Monoclinic Mn2Fe5PtB4 from first principles

Mn2Fe5PtB4 was modelled from Mn2Fe5CoB4 (Pm; itself made from Fe2B by substitution) by replacing Co by Pt.

LDA: plane-wave DFT (VASP), gave the structure
PET-OMat-S: machine-learned potential, relaxed for itself

Computing times, on virtual CPUs of a shared server
Method | k-points | One run
LDA (VASP) | 6×8×6 | 2.6 min on 16 CPUs
PET-OMat-S | n/a | under 1 s on 1 CPU
One run is the wall time to compute the 12-atom cell from scratch, at fixed geometry with those k-points, plus any analysis of its bands, orbitals and charges, which differs between methods.

The density of states is a broadened average over interpolated bands, and can be 20% or more from the value at the Fermi level itself. The formation energy's elemental references include antiferromagnetic fcc Mn. The spins were started parallel, and another order may lie lower.

Formation energy (eV/atom): LDA gives −0.347, PET-OMat-S gives −0.253
Spin moment per atom (μB): LDA gives 0.59
Volume per atom (Å³): LDA gives 8.78, PET-OMat-S gives 9.59
Bulk modulus (GPa): PET-OMat-S gives 176
Density of states within 0.4 eV of E_F (states/eV per atom): LDA gives 1.02

It has no band gap in LDA, and the states at the Fermi level are mainly Fe d and Mn d. In Quantum ESPRESSO, LDA gives a spin moment per atom of 0.66 μB.

At 0 K, PET-OMat-S finds no imaginary vibration at the zone centre.

data_Mn2Fe5PtB4
_symmetry_space_group_name_H-M 'Pm'
_symmetry_Int_Tables_number 6
_cell_length_a 5.059
_cell_length_b 4.112
_cell_length_c 5.064
_cell_angle_alpha 90
_cell_angle_beta 91.34
_cell_angle_gamma 90
loop_
_atom_site_label
_atom_site_fract_x
_atom_site_fract_y
_atom_site_fract_z
B1 0.0019 0.2721 0.006
B2 0.4935 0.2717 0.4973
Mn1 0.3444 0.5 0.1551
Mn2 0.3392 0 0.8445
Fe1 0.6541 0 0.1632
Fe2 0.6429 0.5 0.8556
Fe3 0.8401 0.5 0.3304
Fe4 0.1709 0.5 0.6619
Fe5 0.1769 0 0.3218
Pt1 0.8406 0 0.661